Relaxed structures: ScHf5N5

In ScHf5N5, one N atom in 15 (site 2 of 3) was replaced by C, O or P. All runs used one cell of 33 atoms, in which the atoms and the lattice relaxed.

ScHf5N5 (P-1), relaxed in HSE12s:
{"group": "P-1", "cell": {"a": 4.52, "b": 5.525, "c": 6.359, "alpha": 73.0, "beta": 89.99, "gamma": 65.86}, "sites": [["Hf", "1b", 0, 0, 0.5], ["Hf", "2i", 0.3297, 0.3404, 0.1619], ["Hf", "2i", 0.3301, 0.3397, 0.6704], ["N", "1d", 0.5, 0, 0], ["N", "2i", 0.1657, 0.6684, 0.3312], ["N", "2i", 0.1679, 0.6645, 0.8362], ["Sc", "1a", 0, 0, 0]]}

ScHf5N5 (P-1), relaxed in HSE06:
{"group": "P-1", "cell": {"a": 4.525, "b": 5.531, "c": 6.366, "alpha": 73.0, "beta": 89.99, "gamma": 65.86}, "sites": [["Hf", "1b", 0, 0, 0.5], ["Hf", "2i", 0.3296, 0.3405, 0.1619], ["Hf", "2i", 0.3302, 0.3395, 0.6705], ["N", "1d", 0.5, 0, 0], ["N", "2i", 0.1658, 0.6683, 0.3315], ["N", "2i", 0.168, 0.6644, 0.8359], ["Sc", "1a", 0, 0, 0]]}

C substituting for N (site 2 of 3) in ScHf5N5 (P-1), 1 in 15, relaxed in r2SCAN:
33
Lattice="3.0159 -2.2656 6.0619 -2.0417 4.5307 6.0591 -5.0551 -6.7945 -0.0029" pbc="T T T"
Hf -2.046 -2.258 0.978
C -4.05 -6.795 2.023
Hf -4.003 -4.544 1.997
Hf -1.014 -4.52 3.029
Hf -1.031 0.001 3.034
N -3.061 -0.001 4.05
Hf -3.083 -6.795 4.052
N -3.039 -4.52 4.055
Hf -3.08 -2.266 4.055
Hf -5.05 -4.531 5.078
N 0.002 -4.526 5.068
N -5.048 -2.267 5.054
Hf 0.01 -2.264 5.079
N 0.005 -0.001 5.079
N -2.04 -6.784 6.063
Sc -2.039 -4.53 6.062
Sc -7.092 -2.263 6.058
N -2.03 -2.264 6.054
Sc -2.044 0 6.061
N -2.046 2.255 6.051
N -4.076 -4.542 7.047
Hf -4.092 -2.265 7.035
N 0.958 -2.265 7.047
N -4.078 0.014 7.048
Hf 0.97 -0.007 7.045
N -1.035 -4.524 8.075
Hf -1.01 -2.264 8.064
N -1.036 -0.006 8.07
Hf -0.993 2.28 8.053
Hf -3.056 -4.54 9.089
Hf -0.065 0.001 10.118
N -0.031 2.256 10.109
Hf -2.043 -2.264 11.136

C substituting for N (site 2 of 3) in ScHf5N5 (P-1), 1 in 15, relaxed in PBEsol:
33
Lattice="2.9982 -2.2508 6.0291 -2.0301 4.5009 6.0265 -5.0268 -6.7506 -0.0023" pbc="T T T"
Hf -2.038 -2.245 0.965
C -4.03 -6.751 2.013
Hf -3.976 -4.51 1.984
Hf -1.011 -4.493 3.013
Hf -1.024 0.001 3.017
Hf -3.074 -6.751 4.036
N -3.02 -4.492 4.029
Hf -3.072 -2.251 4.038
N -3.039 -0.001 4.024
N -0.006 -4.499 5.035
N -5.028 -2.251 5.024
N -0.003 -0.001 5.043
Hf -5.019 -4.501 5.059
Hf 0.012 -2.25 5.06
N -2.03 -6.742 6.031
Sc -2.028 -4.501 6.03
Sc -7.054 -2.249 6.023
N -2.019 -2.249 6.022
Sc -2.032 -0.001 6.029
N -2.034 2.241 6.019
N -4.049 -4.51 7.017
Hf -4.069 -2.25 6.988
N 0.962 -2.251 7.017
N -4.05 0.01 7.018
Hf 0.961 -0.006 6.998
N -1.033 -4.494 8.036
Hf -0.993 -2.25 8.016
N -1.034 -0.007 8.031
Hf -0.982 2.26 8.006
Hf -3.041 -4.509 9.04
N -0.027 2.242 10.049
Hf -0.075 0 10.069
Hf -2.028 -2.25 11.087

C substituting for N (site 2 of 3) in ScHf5N5 (P-1), 1 in 15, relaxed in HSE06:
33
Lattice="3.0209 -2.2575 6.0622 -2.0443 4.5147 6.0591 -5.0625 -6.7703 -0.0033" pbc="T T T"
Hf -2.057 -2.249 0.969
C -4.058 -6.771 2.019
Hf -4.002 -4.526 1.992
Hf -1.017 -4.497 3.03
Hf -1.028 0.002 3.031
Hf -3.094 -6.771 4.055
N -3.037 -4.502 4.059
Hf -3.096 -2.256 4.061
N -3.06 0 4.052
Hf -5.049 -4.515 5.087
N -0.01 -4.509 5.065
N -5.067 -2.26 5.052
Hf 0.018 -2.255 5.088
N -0.007 -0.001 5.075
N -2.043 -6.76 6.06
Sc -2.042 -4.514 6.062
Sc -7.1 -2.255 6.058
N -2.033 -2.255 6.056
Sc -2.047 0 6.061
N -2.049 2.246 6.05
Hf -4.103 -2.256 7.027
Hf 0.966 -0.008 7.035
N -4.07 -4.526 7.051
N 0.97 -2.258 7.05
N -4.072 0.015 7.051
Hf -0.985 2.269 8.047
N -1.041 -4.508 8.071
Hf -1.003 -2.256 8.06
N -1.043 -0.006 8.067
Hf -3.06 -4.531 9.089
Hf -0.076 0 10.124
N -0.023 2.248 10.113
Hf -2.04 -2.256 11.145

O substituting for N (site 2 of 3) in ScHf5N5 (P-1), 1 in 15, relaxed in r2SCAN:
33
Lattice="3.0016 -2.2731 6.0168 -2.0411 4.5456 6.0185 -5.0426 -6.8186 0.0023" pbc="T T T"
Hf -2.032 -2.277 0.995
O -4.042 -6.819 1.97
Hf -4.031 -4.489 1.993
Hf -1.029 -4.56 3.012
Hf -1.041 -0.002 3.026
N -3.048 -4.553 4.014
Hf -3.066 -2.273 4.031
N -3.036 0.002 4.024
Hf -3.046 -6.817 4.061
N 0.001 -4.551 5.037
Hf -5.046 -4.541 5.026
N -5.045 -2.27 5.049
Hf -0.007 -2.272 5.025
N -0.005 0.002 5.028
N -2.039 -6.825 6.023
Sc -2.041 -4.544 6.013
N -2.046 -2.273 6.023
Sc -2.039 0.002 6.018
N -2.036 2.281 6.032
N -4.089 -4.535 7.002
Hf -4.035 -2.273 7
N 0.975 -2.274 7.007
N -4.086 -0.012 7.008
Hf 0.965 0.003 7.005
N -1.04 -4.543 8.011
Hf -1.003 -2.274 8.004
N -1.039 -0.004 8.018
Hf -1.025 2.215 8.016
Hf -3.069 -4.532 9.026
N -0.045 2.278 10.033
Hf -0.066 -0.001 10.051
Hf -2.035 -2.278 11.052
Sc 0.938 2.268 11.996

O substituting for N (site 2 of 3) in ScHf5N5 (P-1), 1 in 15, relaxed in PBEsol:
33
Lattice="2.9859 -2.2546 5.9932 -2.0294 4.5089 5.9946 -5.0162 -6.7641 0.0019" pbc="T T T"
Hf -2.026 -2.258 0.977
O -4.029 -6.765 1.971
Hf -3.996 -4.456 1.978
Hf -1.023 -4.524 3
Hf -1.036 0 3.013
N -3.028 -4.516 3.995
Hf -3.059 -2.256 4.019
N -3.016 0.001 4.004
Hf -3.041 -6.762 4.051
Hf -5.015 -4.506 5.019
N -0.006 -4.513 5.011
N -5.025 -2.253 5.019
Hf -0.002 -2.254 5.019
N -0.011 0.002 5.004
N -2.029 -6.769 5.999
Sc -2.031 -4.508 5.99
N -2.036 -2.255 5.998
Sc -2.028 0.002 5.993
N -2.024 2.261 6.007
N -4.058 -4.501 6.98
Hf -4.023 -2.255 6.958
N 0.977 -2.255 6.984
N -4.054 -0.009 6.984
Hf 0.955 0.002 6.967
N -1.038 -4.506 7.983
Hf -0.99 -2.256 7.968
N -1.037 -0.005 7.989
Hf -1.006 2.2 7.979
Hf -3.052 -4.495 8.991
Hf -0.073 0 10.015
N -0.041 2.26 9.991
Hf -2.019 -2.259 11.019
Sc 0.936 2.251 11.951

O substituting for N (site 2 of 3) in ScHf5N5 (P-1), 1 in 15, relaxed in HSE06:
33
Lattice="3.0004 -2.2732 6.0069 -2.0403 4.5459 6.0087 -5.0411 -6.8194 0.0023" pbc="T T T"
Hf -2.037 -2.278 0.989
O -4.047 -6.82 1.963
Hf -4.022 -4.49 1.986
Hf -1.029 -4.561 3.007
Hf -1.041 0 3.022
N -3.042 -4.554 4.01
Hf -3.072 -2.273 4.028
N -3.03 0.002 4.02
Hf -3.054 -6.819 4.058
N -0.01 -4.551 5.026
Hf -5.039 -4.542 5.022
N -5.056 -2.27 5.038
Hf -0.001 -2.271 5.022
N -0.016 0.003 5.017
N -2.038 -6.827 6.014
Sc -2.041 -4.544 6.003
N -2.046 -2.274 6.014
Sc -2.039 0.001 6.008
N -2.035 2.281 6.022
N -4.077 -4.536 6.993
Hf -4.041 -2.274 6.982
N 0.987 -2.274 6.999
N -4.073 -0.012 6.998
Hf 0.959 0.002 6.988
N -1.046 -4.543 7.995
Hf -0.996 -2.273 7.987
N -1.044 -0.005 8.003
Hf -1.016 2.216 7.999
Hf -3.068 -4.531 9.01
Hf -0.074 -0.002 10.038
N -0.04 2.278 10.019
Hf -2.029 -2.277 11.039
Sc 0.937 2.268 11.976

P substituting for N (site 2 of 3) in ScHf5N5 (P-1), 1 in 15, relaxed in r2SCAN:
33
Lattice="3.0229 -2.2887 6.1047 -2.0677 4.586 6.116 -5.0907 -6.8747 0.0048" pbc="T T T"
Hf -2.046 -2.271 0.991
P -4.133 -6.874 2.047
Hf -4.005 -4.445 2.014
Hf -1.181 0.002 3.156
N -3.067 -4.566 4.109
Hf -3.112 -2.297 4.087
N -3.142 -0.002 4.113
Hf -3.059 -6.853 4.218
Hf -5.095 -4.583 5.119
N -0.003 -4.578 5.118
N -5.082 -2.287 5.084
Hf -0.015 -2.29 5.102
N -0.003 0.001 5.153
N -2.057 -6.841 6.15
Sc -2.06 -4.567 6.113
N -2.037 -2.289 6.091
Sc -2.073 0 6.123
N -2.073 2.268 6.1
Hf -4.049 -2.29 7.034
N -4.106 -4.606 7.095
N 0.925 -2.293 7.086
N -4.1 0.031 7.109
Hf 0.97 -0.019 7.131
N -1.058 -4.529 8.136
Hf -1.026 -2.288 8.119
N -1.064 -0.046 8.139
Hf -0.99 2.158 8.107
Hf -3.098 -4.57 9.161
Hf -3.097 -0.006 9.176
Hf -0.095 -0.001 10.208
N -0.068 2.282 10.168
Hf -2.07 -2.281 11.246
Sc 0.92 2.281 12.087

P substituting for N (site 2 of 3) in ScHf5N5 (P-1), 1 in 15, relaxed in PBEsol:
33
Lattice="3.0039 -2.2716 6.074 -2.0581 4.5518 6.0868 -5.063 -6.8242 0.0067" pbc="T T T"
Hf -2.039 -2.255 0.975
P -4.109 -6.824 2.032
Hf -3.977 -4.408 2.003
Hf -1.17 0.002 3.141
N -3.047 -4.534 4.084
Hf -3.108 -2.278 4.075
N -3.119 -0.002 4.09
Hf -3.059 -6.803 4.203
Hf -5.064 -4.548 5.108
N -0.015 -4.546 5.086
N -5.068 -2.271 5.056
Hf -0.01 -2.274 5.09
N -0.016 0 5.119
N -2.046 -6.793 6.121
Sc -2.049 -4.533 6.084
N -2.025 -2.272 6.061
Sc -2.063 0 6.094
N -2.062 2.252 6.07
Hf -4.025 -2.273 6.991
N -4.08 -4.569 7.07
N 0.93 -2.275 7.065
N -4.075 0.027 7.085
Hf 0.958 -0.019 7.082
N -1.057 -4.494 8.102
Hf -1.014 -2.271 8.077
N -1.064 -0.048 8.105
Hf -0.982 2.137 8.063
Hf -3.087 -4.532 9.115
Hf -3.086 -0.009 9.133
N -0.065 2.267 10.112
Hf -0.113 -0.001 10.164
Hf -2.059 -2.266 11.204
Sc 0.907 2.264 12.027

P substituting for N (site 2 of 3) in ScHf5N5 (P-1), 1 in 15, relaxed in HSE12s:
33
Lattice="3.0217 -2.2813 6.0957 -2.0659 4.572 6.1068 -5.0877 -6.8534 0.004" pbc="T T T"
Hf -2.051 -2.264 0.982
P -4.13 -6.853 2.039
Hf -3.998 -4.431 2.008
Hf -1.178 0.001 3.146
N -3.058 -4.551 4.107
Hf -3.124 -2.287 4.085
N -3.132 -0.003 4.112
Hf -3.067 -6.832 4.213
Hf -5.084 -4.568 5.121
N -0.018 -4.565 5.109
N -5.094 -2.28 5.074
Hf -0.007 -2.283 5.102
N -0.016 0.001 5.143
N -2.053 -6.818 6.136
Sc -2.057 -4.552 6.103
N -2.035 -2.281 6.081
Sc -2.071 0.001 6.114
N -2.07 2.259 6.088
Hf -4.051 -2.282 7.017
N -4.09 -4.592 7.086
N 0.935 -2.286 7.076
N -4.085 0.033 7.101
Hf 0.965 -0.019 7.111
N -1.062 -4.514 8.117
Hf -1.014 -2.28 8.102
N -1.067 -0.046 8.121
Hf -0.982 2.152 8.093
Hf -3.094 -4.554 9.145
Hf -3.094 -0.004 9.161
Hf -0.106 -0.003 10.197
N -0.057 2.276 10.16
Hf -2.061 -2.274 11.239
Sc 0.92 2.272 12.071

P substituting for N (site 2 of 3) in ScHf5N5 (P-1), 1 in 15, relaxed in HSE06:
33
Lattice="3.0244 -2.2839 6.1002 -2.0686 4.5774 6.1117 -5.0929 -6.8613 0.0043" pbc="T T T"
Hf -2.055 -2.268 0.983
P -4.135 -6.861 2.041
Hf -4.003 -4.436 2.009
Hf -1.179 0.001 3.149
N -3.061 -4.557 4.108
Hf -3.126 -2.29 4.089
N -3.136 -0.002 4.113
Hf -3.069 -6.839 4.217
Hf -5.09 -4.573 5.124
N -0.017 -4.57 5.111
N -5.099 -2.282 5.078
Hf -0.006 -2.285 5.106
N -0.015 0.001 5.145
N -2.056 -6.827 6.141
Sc -2.06 -4.557 6.108
N -2.037 -2.284 6.087
Sc -2.074 0.001 6.119
N -2.073 2.263 6.094
Hf -4.056 -2.285 7.022
N -4.096 -4.596 7.093
N 0.936 -2.289 7.084
N -4.091 0.032 7.108
Hf 0.964 -0.018 7.116
N -1.064 -4.519 8.126
Hf -1.017 -2.283 8.107
N -1.07 -0.047 8.129
Hf -0.984 2.154 8.098
Hf -3.097 -4.56 9.154
Hf -3.097 -0.003 9.169
Hf -0.106 -0.002 10.205
N -0.058 2.28 10.164
Hf -2.064 -2.276 11.248
Sc 0.92 2.276 12.08
